In5Al3P7As (Cm)

The starting structure is that of InP (F-43m), with 3/8 of the In replaced by Al and 1/8 of the P replaced by As in one ordered arrangement.

VASP relaxed the cell in PBEsol, with PBE PAW potentials (Al, P, As, In_d), a 450 eV cutoff, Gaussian smearing of 0.02 eV. A copy was also relaxed with the machine-learned potential SevenNet-0.

Computing times, on virtual CPUs of a shared server
Method | k-points | One run
PBEsol (VASP) | 4×4×2 | 3.2 min on 2 CPUs
mBJ (VASP) | 4×4×2 | 4.9 min on 2 CPUs
HSEsol (VASP) | 3×3×1 | 5.9 min on 4 CPUs
SevenNet-0 | n/a | under 1 s on 1 CPU
One run is the wall time to compute the 16-atom cell from scratch, at fixed geometry with those k-points, plus any analysis of its bands, orbitals and charges, which differs between methods.

The formation energy's elemental references include orthorhombic P.

Monoclinic, Cm (No. 8), with a = 8.119 Å, b = 8.132 Å, c = 12.183 Å, β = 109.4°
Al 4b (0.246, 0.244, 0.9921), 2a (0.381, 0, 0.7581)
P 2a (0.555, 0, 0.6354), 4b (0.188, 0.254, 0.3748), 2a (0.300, 0, 0.1074), 4b (0.440, 0.238, 0.8804), 2a (0.082, 0, 0.6393)
As 2a (0.808, 0, 0.1070)
In 2a (0.876, 0, 0.7581), 4b (0.003, 0.248, 0.5060), 2a (0.616, 0, 0.2401), 2a (0.129, 0, 0.2479)

At 0 K, PBEsol finds no imaginary vibration at the zone centre.

Method | Formation energy (eV/atom) | Bulk modulus (GPa)
PBEsol | −0.321 | n/a
SevenNet-0 | −0.362 | 64